Crystal record: Na2FeInF7 (Imma)

The starting structure is that of Na2NiAlF7 (Imma), with Ni replaced by Fe, and Al replaced by In.

VASP relaxed the atoms and the lattice in PBE+U, with PBE PAW potentials (F, Na_pv, Fe_pv, In_d), a 520 eV cutoff, Gaussian smearing of 0.05 eV, U = 5.3 eV on Fe d and 4×4×4 k-points along the computed cell's own vectors. r2SCAN was run once at that geometry, with no U, from the same starting spins. The spins are collinear and spin–orbit coupling is left out, so no moment has an orbital part. An atom's moment is the part within a sphere round it, so the atoms' moments needn't add up to the cell's. In a test, such moments on V to Ni lay typically 0.2 to 0.4 μB from measured ordered moments. In a test, a search of spin orders like the one below ended with antiparallel spins for three in four known antiferromagnets, and with parallel ones for seven in eight ferromagnets.

Computing times, on virtual CPUs of a shared Intel Xeon server
Method | k-points | Work | Runs | Total CPU time
PBE+U (VASP) | 4×4×4 | 1 cell of 22 atoms, relaxed | 7 | 14 h
r2SCAN (VASP) | 4×4×4 | 1 cell of 22 atoms, fixed geometry | 1 | 2 h
A total includes any relaxation, mostly from another method's geometry, and further runs for band edges, spin states, other properties or references, whose cells and meshes can differ.

The PBE+U formation energy is against the pure elements, each relaxed by the same method but with no U on Fe. It includes the fitted corrections of Wang et al. (2021) that the Materials Project uses: −0.462 eV for each F and −2.256 eV for each Fe. In a test on known compounds, such values lay typically 0.05 eV per atom from measured enthalpies, and over 0.18 in one case of ten. It doesn't show whether the crystal is stable against other compounds.

The crystal is orthorhombic (Imma). Its 22-atom cell in fractional coordinates:
a, b, c = 7.692, 7.692, 7.692 Å; α, β, γ = 121.14°, 89.88°, 119.01°
F 0.5648 0.233 0.9053
F 0.1723 0.3405 0.4053
F 0.5793 0.8293 0.75
F 0.1454 0.7395 0.4059
F 0.5648 0.6595 0.3318
F 0.1664 0.2605 0.9059
F 0.4207 0.1707 0.25
F 0.8546 0.2605 0.5941
F 0.8336 0.7395 0.0941
F 0.4352 0.3405 0.6682
F 0.1723 0.767 0.8318
F 0.4352 0.767 0.0947
F 0.8277 0.6595 0.5947
F 0.8277 0.233 0.1682
Na 0 0 0.5
Na 0 0.5 0
Na 0 0 0
Na 0.5 0 0.5
Fe 0.5 0 0
Fe 0.5 0.5 0.5
In 0.5 0.5 0
In 0 0.5 0.5

Spin moments in μB, in the same order of atoms:
PBE+U: 0.01 −0.01 0.00 0.00 −0.01 0.00 0.00 0.00 0.00 −0.01 0.01 0.01 −0.01 0.01 0.00 0.00 0.00 0.00 3.77 −3.77 0.00 0.00
r2SCAN: 0.02 −0.02 0.00 0.00 −0.02 0.00 0.00 0.00 0.00 −0.02 0.02 0.02 −0.02 0.02 0.00 0.00 0.00 0.00 3.68 −3.68 0.00 0.00

Net spin moment of the 22-atom cell: PBE+U gives 0.00 μB, r2SCAN gives 0.00 μB
Formation energy: PBE+U gives −2.854 eV/atom
Volume: PBE+U gives 14.61 Å³ per atom

In PBE+U the state given has antiparallel spins that cancel, and a gap at the computed k-points. Its spins started with sizes of 5 μB on Fe. The crystal was first relaxed from a start with parallel spins, and one other pattern of signs was then tried at that geometry. That lay 62 meV per atom of Fe below the first state, so it was relaxed in its turn and is the one given. The first had parallel spins, with a net moment of 8.00 μB for this cell. An order that wasn't tried may lie lower. The relaxation kept the symmetry of the atoms and their starting spins. Any distortions of under 0.02 Å were then averaged out.